Relaxed structures: CsBH4

Films of CsBH4 with (001) faces were cut to different thicknesses. Each has the bulk's composition, and bare surfaces. Indices refer to the conventional cell of the ordered crystal (F-43m). The in-plane lattice was held at the bulk's, and all atoms relaxed.

CsBH4 (F-43m), relaxed in r2SCAN+D3(BJ) (VASP):
{"group": "F-43m", "cell": {"a": 7.271}, "sites": [["B", "4b", 0, 0, 0.5], ["Cs", "4a", 0, 0, 0], ["H", "16e", 0.0974, 0.0974, 0.4026]]}

The (001) surface of CsBH4 (F-43m), 3.6 Å film, relaxed in HSE06 (our DFT code):
6
Lattice="5.2193 0 0 0 5.2193 0 0 0 14.4268" pbc="T T F"
H 1 0 6.496
H 4.22 0 6.496
B 0 0 7.213
Cs 2.61 2.61 7.213
H 0 1 7.931
H 0 4.22 7.931

The (001) surface of CsBH4 (F-43m), 3.6 Å film, relaxed in PBEsol (VASP):
6
Lattice="5.0992 0 0 0 5.0992 0 0 0 14.4268" pbc="T T F"
H 1.006 0 6.491
H 4.093 0 6.491
B 0 0 7.213
Cs 2.55 2.55 7.213
H 0 1.006 7.936
H 0 4.093 7.936

The (001) surface of CsBH4 (F-43m), 3.6 Å film, relaxed in r2SCAN (our DFT code):
6
Lattice="5.187 0 0 0 5.187 0 0 0 14.4268" pbc="T T F"
H 0.999 0 6.498
H 4.188 0 6.498
B 0 0 7.213
Cs 2.593 2.593 7.213
H 0 0.999 7.929
H 0 4.188 7.929

The (001) surface of CsBH4 (F-43m), 3.6 Å film, relaxed in r2SCAN+D3(BJ) (VASP):
6
Lattice="5.1419 0 0 0 5.1419 0 0 0 14.4268" pbc="T T F"
H 0.998 0 6.497
H 4.143 0 6.497
B 0 0 7.213
Cs 2.571 2.571 7.213
H 0 0.998 7.93
H 0 4.143 7.93

The (001) surface of CsBH4 (F-43m), 7.2 Å film, relaxed in HSE06 (our DFT code):
12
Lattice="5.2193 0 0 0 5.2193 0 0 0 18.038" pbc="T T F"
H 1 0 6.496
H 4.219 0 6.496
B 0 0 7.206
Cs 2.61 2.61 7.209
H 0 1.002 7.92
H 0 4.217 7.92
H 1.608 2.61 10.118
H 3.612 2.61 10.118
Cs 0 0 10.829
B 2.61 2.61 10.832
H 2.61 1.609 11.542
H 2.61 3.61 11.542

The (001) surface of CsBH4 (F-43m), 7.2 Å film, relaxed in PBEsol (VASP):
12
Lattice="5.0992 0 0 0 5.0992 0 0 0 18.038" pbc="T T F"
H 1.007 0 6.531
H 4.093 0 6.531
B 0 0 7.247
Cs 2.55 2.55 7.237
H 0 1.009 7.966
H 0 4.09 7.966
H 1.54 2.55 10.072
H 3.559 2.55 10.072
Cs 0 0 10.801
B 2.55 2.55 10.791
H 2.55 1.543 11.507
H 2.55 3.556 11.507

The (001) surface of CsBH4 (F-43m), 7.2 Å film, relaxed in r2SCAN (our DFT code):
12
Lattice="5.187 0 0 0 5.187 0 0 0 18.038" pbc="T T F"
H 0.999 0 6.507
H 4.188 0 6.507
B 0 0 7.216
Cs 2.593 2.593 7.213
H 0 1.001 7.929
H 0 4.186 7.929
H 1.592 2.593 10.109
H 3.595 2.593 10.109
Cs 0 0 10.825
B 2.593 2.593 10.822
H 2.593 1.594 11.531
H 2.593 3.593 11.531

The (001) surface of CsBH4 (F-43m), 7.2 Å film, relaxed in r2SCAN+D3(BJ) (VASP):
12
Lattice="5.1419 0 0 0 5.1419 0 0 0 18.038" pbc="T T F"
H 0.999 0 6.515
H 4.143 0 6.515
B 0 0 7.224
Cs 2.571 2.571 7.21
H 0 1.001 7.938
H 0 4.141 7.938
H 1.57 2.571 10.1
H 3.572 2.571 10.1
Cs 0 0 10.828
B 2.571 2.571 10.814
H 2.571 1.572 11.523
H 2.571 3.57 11.523

The (001) surface of CsBH4 (F-43m), 10.8 Å film, relaxed in HSE06 (our DFT code):
18
Lattice="5.2193 0 0 0 5.2193 0 0 0 21.6491" pbc="T T F"
H 1 0 6.448
H 4.219 0 6.448
B 0 0 7.159
Cs 2.61 2.61 7.171
H 0 1.001 7.874
H 0 4.218 7.874
H 1.607 2.61 10.117
H 3.612 2.61 10.117
Cs 0 0 10.825
B 2.61 2.61 10.825
H 2.61 1.607 11.532
H 2.61 3.612 11.532
H 1.001 0 13.775
H 4.218 0 13.775
B 0 0 14.491
Cs 2.61 2.61 14.478
H 0 1 15.201
H 0 4.219 15.201

The (001) surface of CsBH4 (F-43m), 10.8 Å film, relaxed in PBEsol (VASP):
18
Lattice="5.0992 0 0 0 5.0992 0 0 0 21.6491" pbc="T T F"
H 1.007 0 6.518
H 4.093 0 6.518
B 0 0 7.234
Cs 2.55 2.55 7.241
H 0 1.009 7.954
H 0 4.091 7.954
H 1.54 2.55 10.112
H 3.56 2.55 10.112
Cs 0 0 10.825
B 2.55 2.55 10.825
H 2.55 1.54 11.537
H 2.55 3.56 11.537
H 1.009 0 13.695
H 4.091 0 13.695
B 0 0 14.415
Cs 2.55 2.55 14.408
H 0 1.007 15.131
H 0 4.093 15.131

The (001) surface of CsBH4 (F-43m), 10.8 Å film, relaxed in r2SCAN (our DFT code):
18
Lattice="5.187 0 0 0 5.187 0 0 0 21.6491" pbc="T T F"
H 0.999 0 6.469
H 4.188 0 6.469
B 0 0 7.178
Cs 2.593 2.593 7.188
H 0 1.001 7.892
H 0 4.186 7.892
H 1.592 2.593 10.117
H 3.595 2.593 10.117
Cs 0 0 10.825
B 2.593 2.593 10.825
H 2.593 1.592 11.532
H 2.593 3.595 11.532
H 1.001 0 13.757
H 4.186 0 13.757
B 0 0 14.471
Cs 2.593 2.593 14.461
H 0 0.999 15.18
H 0 4.188 15.18

The (001) surface of CsBH4 (F-43m), 10.8 Å film, relaxed in r2SCAN+D3(BJ) (VASP):
18
Lattice="5.1419 0 0 0 5.1419 0 0 0 21.6491" pbc="T T F"
H 0.999 0 6.485
H 4.143 0 6.485
B 0 0 7.195
Cs 2.571 2.571 7.2
H 0 1 7.909
H 0 4.142 7.909
H 1.57 2.571 10.117
H 3.572 2.571 10.117
Cs 0 0 10.825
B 2.571 2.571 10.825
H 2.571 1.57 11.532
H 2.571 3.572 11.532
H 1 0 13.74
H 4.142 0 13.74
Cs 2.571 2.571 14.449
B 0 0 14.454
H 0 0.999 15.164
H 0 4.143 15.164

The (001) surface of CsBH4 (F-43m), 14.4 Å film, relaxed in r2SCAN+D3(BJ) (VASP):
24
Lattice="5.1419 0 0 0 5.1419 0 0 0 25.2603" pbc="T T F"
H 0.999 0 6.473
H 4.143 0 6.473
B 0 0 7.183
Cs 2.571 2.571 7.182
H 0 1.001 7.897
H 0 4.141 7.897
H 1.569 2.571 10.092
H 3.572 2.571 10.092
Cs 0 0 10.813
B 2.571 2.571 10.799
H 2.571 1.57 11.507
H 2.571 3.572 11.507
H 1.001 0 13.753
H 4.141 0 13.753
Cs 2.571 2.571 14.448
B 0 0 14.461
H 0 1.002 15.169
H 0 4.14 15.169
H 1.57 2.571 17.363
H 3.571 2.571 17.363
Cs 0 0 18.079
B 2.571 2.571 18.077
H 2.571 1.572 18.787
H 2.571 3.57 18.787
